Crystal record: AlNbTe4 (P2/m)

AlNbTe4 was derived from AlNbSe4 (P2/m; itself made from SnSe2 by substitution) by replacing Se by Te.

PBE+D3(BJ): plane-wave DFT (GPAW), gave the structure
r2SCAN+rVV10: meta-GGA DFT (VASP), at the PBE+D3(BJ) geometry

Computing times, on virtual CPUs of a shared server
Method | k-points | One run
PBE+D3(BJ) (GPAW) | 6×11×6 | 2.3 min on 4 CPUs
r2SCAN+rVV10 (VASP) | 6×11×6 | not given
One run is the wall time to compute the 6-atom cell from scratch, at fixed geometry with those k-points, plus any analysis of its bands, orbitals and charges, which differs between methods.

The density of states is a broadened average over interpolated bands, and can be 20% or more from the value at the Fermi level itself.

The crystal is monoclinic (P2/m). Its primitive cell in fractional coordinates:
a, b, c = 6.289, 3.674, 6.881 Å; α, β, γ = 90°, 90.88°, 90°
Al 0 0 0
Te 0.2586 0.5 0.8297
Te 0.7235 0 0.6671
Te 0.2765 0 0.3329
Te 0.7414 0.5 0.1703
Nb 0 0.5 0.5

Formation energy (eV/atom): PBE+D3(BJ) gives −0.286
Volume per atom (Å³): PBE+D3(BJ) gives 26.50
Density of states at E_F (states/eV per atom): PBE+D3(BJ) gives 0.42, r2SCAN+rVV10 gives 0.34

It has no band gap in PBE+D3(BJ), and the states at the Fermi level are mainly Nb d and Te p.